Relaxed structures: Bi2Se3O10

In Bi2Se3O10, one Se atom in 6 (4-fold site) was replaced by In or Au. All runs used one cell of 30 atoms, in which the atoms and the lattice relaxed.

Bi2Se3O10 (C2/c), relaxed in PBEsol0:
{"group": "C2/c", "cell": {"a": 15.9, "b": 7.519, "c": 8.0, "beta": 112.85}, "sites": [["Bi", "8f", 0.1797, 0.1546, 0.1508], ["O", "8f", 0.0205, 0.2283, 0.9318], ["O", "8f", 0.0919, 0.0122, 0.3023], ["O", "8f", 0.1308, 0.3745, 0.2667], ["O", "8f", 0.192, 0.274, 0.6123], ["O", "8f", 0.2048, 0.3989, 0.0178], ["Se", "4e", 0, 0.1088, 0.75], ["Se", "8f", 0.1268, 0.4287, 0.4684]]}

In substituting for Se (4-fold site) in Bi2Se3O10 (C2/c), 1 in 6, relaxed in r2SCAN:
{"group": "C2", "cell": {"a": 16.96, "b": 7.069, "c": 8.295, "beta": 112.4}, "sites": [["Bi", "4c", 0.1799, 0.1047, 0.4288], ["Bi", "4c", 0.1868, 0.9757, 0.866], ["In", "2b", 0, 0.822, 0.5], ["O", "4c", 0.0538, 0.9316, 0.9177], ["O", "4c", 0.0599, 0.6099, 0.7052], ["O", "4c", 0.0657, 0.2009, 0.159], ["O", "4c", 0.1097, 0.9934, 0.5844], ["O", "4c", 0.1262, 0.3801, 0.5282], ["O", "4c", 0.1427, 0.2915, 0.8655], ["O", "4c", 0.1665, 0.7807, 0.3596], ["O", "4c", 0.1935, 0.6801, 0.0755], ["O", "4c", 0.2167, 0.4486, 0.3139], ["O", "4c", 0.2312, 0.582, 0.7923], ["Se", "2a", 0, 0.0701, 0], ["Se", "4c", 0.1392, 0.6121, 0.2], ["Se", "4c", 0.1393, 0.4625, 0.7222]]}

In substituting for Se (4-fold site) in Bi2Se3O10 (C2/c), 1 in 6, relaxed in PBEsol:
{"group": "C2", "cell": {"a": 16.955, "b": 7.032, "c": 8.246, "beta": 112.63}, "sites": [["Bi", "4c", 0.1829, 0.1147, 0.9281], ["Bi", "4c", 0.1876, 0.969, 0.3666], ["In", "2a", 0, 0.8289, 0], ["O", "4c", 0.0515, 0.9295, 0.411], ["O", "4c", 0.0588, 0.6147, 0.202], ["O", "4c", 0.0679, 0.2053, 0.6572], ["O", "4c", 0.1101, 0.9933, 0.0827], ["O", "4c", 0.1245, 0.3831, 0.0198], ["O", "4c", 0.1444, 0.2897, 0.3657], ["O", "4c", 0.1754, 0.7765, 0.8666], ["O", "4c", 0.1911, 0.6745, 0.5678], ["O", "4c", 0.2172, 0.4403, 0.8099], ["O", "4c", 0.2322, 0.5856, 0.2892], ["Se", "2b", 0, 0.0705, 0.5], ["Se", "4c", 0.1389, 0.4636, 0.2191], ["Se", "4c", 0.1397, 0.6105, 0.7009]]}

In substituting for Se (4-fold site) in Bi2Se3O10 (C2/c), 1 in 6, relaxed in r2SCAN+rVV10:
{"group": "C2", "cell": {"a": 16.598, "b": 7.023, "c": 8.224, "beta": 112.12}, "sites": [["Bi", "4c", 0.1812, 0.1081, 0.4292], ["Bi", "4c", 0.1894, 0.9691, 0.8695], ["In", "2b", 0, 0.8217, 0.5], ["O", "4c", 0.0523, 0.9308, 0.9119], ["O", "4c", 0.054, 0.6082, 0.7061], ["O", "4c", 0.0677, 0.2042, 0.1576], ["O", "4c", 0.1099, 0.9947, 0.5885], ["O", "4c", 0.1232, 0.3793, 0.5273], ["O", "4c", 0.1429, 0.291, 0.8714], ["O", "4c", 0.161, 0.7801, 0.3598], ["O", "4c", 0.191, 0.6823, 0.0762], ["O", "4c", 0.2137, 0.4466, 0.3129], ["O", "4c", 0.2291, 0.5865, 0.79], ["Se", "2a", 0, 0.0715, 0], ["Se", "4c", 0.1342, 0.6109, 0.1988], ["Se", "4c", 0.136, 0.4614, 0.7233]]}

Au substituting for Se (4-fold site) in Bi2Se3O10 (C2/c), 1 in 6, spin-polarized, relaxed in r2SCAN:
{"group": "C2", "cell": {"a": 16.289, "b": 7.2, "c": 8.225, "beta": 113.3}, "sites": [["Au", "2b", 0, 0.8918, 0.5], ["Bi", "4c", 0.1772, 0.1381, 0.4027], ["Bi", "4c", 0.1781, 0.8656, 0.8923], ["O", "4c", 0.0173, 0.242, 0.1782], ["O", "4c", 0.0251, 0.8602, 0.7435], ["O", "4c", 0.0941, 0.9945, 0.0654], ["O", "4c", 0.1122, 0.3397, 0.5217], ["O", "4c", 0.1249, 0.9237, 0.5726], ["O", "4c", 0.1378, 0.6264, 0.0213], ["O", "4c", 0.1846, 0.2566, 0.8678], ["O", "4c", 0.1991, 0.4016, 0.2785], ["O", "4c", 0.2001, 0.7459, 0.3619], ["O", "4c", 0.2016, 0.5946, 0.7625], ["Se", "2a", 0, 0.1171, 0], ["Se", "4c", 0.1214, 0.4192, 0.7232], ["Se", "4c", 0.1282, 0.5905, 0.2169]]}

Au substituting for Se (4-fold site) in Bi2Se3O10 (C2/c), 1 in 6, spin-polarized, relaxed in PBEsol:
{"group": "C2", "cell": {"a": 16.164, "b": 7.122, "c": 8.109, "beta": 112.32}, "sites": [["Au", "2a", 0, 0.893, 0], ["Bi", "4c", 0.179, 0.1284, 0.898], ["Bi", "4c", 0.179, 0.8747, 0.3864], ["O", "4c", 0.0154, 0.2517, 0.6804], ["O", "4c", 0.0251, 0.868, 0.2464], ["O", "4c", 0.0955, 0.0008, 0.5699], ["O", "4c", 0.1119, 0.3391, 0.0199], ["O", "4c", 0.1257, 0.9184, 0.0697], ["O", "4c", 0.133, 0.629, 0.5142], ["O", "4c", 0.1871, 0.2517, 0.3705], ["O", "4c", 0.2005, 0.7483, 0.8622], ["O", "4c", 0.2007, 0.4011, 0.7734], ["O", "4c", 0.2061, 0.5936, 0.2627], ["Se", "2b", 0, 0.1248, 0.5], ["Se", "4c", 0.1231, 0.4186, 0.2256], ["Se", "4c", 0.1271, 0.5902, 0.7167]]}

Au substituting for Se (4-fold site) in Bi2Se3O10 (C2/c), 1 in 6, spin-polarized, relaxed in r2SCAN+rVV10:
{"group": "C2", "cell": {"a": 15.983, "b": 7.107, "c": 8.162, "beta": 112.83}, "sites": [["Au", "2b", 0, 0.8909, 0.5], ["Bi", "4c", 0.1798, 0.1299, 0.4], ["Bi", "4c", 0.1799, 0.8728, 0.8928], ["O", "4c", 0.015, 0.2466, 0.1782], ["O", "4c", 0.0232, 0.8645, 0.7443], ["O", "4c", 0.0957, 0.9969, 0.0691], ["O", "4c", 0.1119, 0.34, 0.5189], ["O", "4c", 0.1271, 0.921, 0.5758], ["O", "4c", 0.1345, 0.6272, 0.0172], ["O", "4c", 0.1834, 0.2523, 0.8658], ["O", "4c", 0.1981, 0.3993, 0.2728], ["O", "4c", 0.1982, 0.7455, 0.3611], ["O", "4c", 0.2048, 0.5922, 0.7638], ["Se", "2a", 0, 0.1213, 0], ["Se", "4c", 0.1203, 0.4194, 0.7206], ["Se", "4c", 0.1248, 0.589, 0.214]]}

Au substituting for Se (4-fold site) in Bi2Se3O10 (C2/c), 1 in 6, spin-polarized, relaxed in PBEsol0:
{"group": "C2", "cell": {"a": 16.158, "b": 7.143, "c": 8.143, "beta": 112.41}, "sites": [["Au", "2a", 0, 0.8869, 0], ["Bi", "4c", 0.1794, 0.8667, 0.4028], ["Bi", "4c", 0.1806, 0.145, 0.8957], ["O", "4c", 0.0179, 0.2467, 0.6784], ["O", "4c", 0.0268, 0.8603, 0.2443], ["O", "4c", 0.0935, 0.0018, 0.5617], ["O", "4c", 0.1178, 0.3455, 0.0201], ["O", "4c", 0.1243, 0.9192, 0.0704], ["O", "4c", 0.1341, 0.6337, 0.5259], ["O", "4c", 0.1841, 0.2504, 0.3585], ["O", "4c", 0.1962, 0.7436, 0.8698], ["O", "4c", 0.1997, 0.4047, 0.7743], ["O", "4c", 0.2044, 0.5924, 0.2681], ["Se", "2b", 0, 0.1232, 0.5], ["Se", "4c", 0.124, 0.4181, 0.2222], ["Se", "4c", 0.1268, 0.5892, 0.7223]]}
